Relaxed structures: InN

One point defect at a time was put into InN: N vacancy; In vacancy; H interstitial. The perfect cell has 32 atoms. Its lattice was held, and the atoms relaxed.

A neutral N vacancy in InN (F-43m), 32-atom cell, relaxed in PBE (Quantum ESPRESSO):
{"group": "I-43m", "cell": {"a": 10.081}, "sites": [["In", "8c", 0.1233, 0.1233, 0.8767], ["In", "24g", 0.1251, 0.1251, 0.3749], ["N", "6b", 0, 0, 0.5], ["N", "24g", 0.0002, 0.2489, 0.7511]]}

A neutral In vacancy in InN (F-43m), 32-atom cell, spin-polarized, relaxed in PBE (Quantum ESPRESSO):
{"group": "I-43m", "cell": {"a": 10.081}, "sites": [["In", "6b", 0, 0, 0.5], ["In", "24g", 0.0034, 0.2503, 0.7497], ["N", "8c", 0.1396, 0.1396, 0.1396], ["N", "24g", 0.1238, 0.375, 0.375]]}

A neutral H interstitial in InN (F-43m), 32-atom cell, relaxed in PBE (Quantum ESPRESSO):
{"group": "R3m", "cell": {"a": 14.257, "c": 8.731}, "sites": [["H", "3a", 0, 0, 0.5978], ["In", "3a", 0, 0, 0.0085], ["In", "9b", 0.0898, 0.1797, 0.6665], ["In", "9b", 0.1665, 0.0832, 0.3336], ["In", "9b", 0.1669, 0.3337, 0.3325], ["In", "18c", 0.0017, 0.2508, 0.0011], ["N", "3a", 0, 0, 0.7179], ["N", "9b", 0.0835, 0.1671, 0.4172], ["N", "9b", 0.1661, 0.0831, 0.0806], ["N", "9b", 0.1672, 0.3344, 0.0834], ["N", "18c", 0.0817, 0.4143, 0.4187]]}
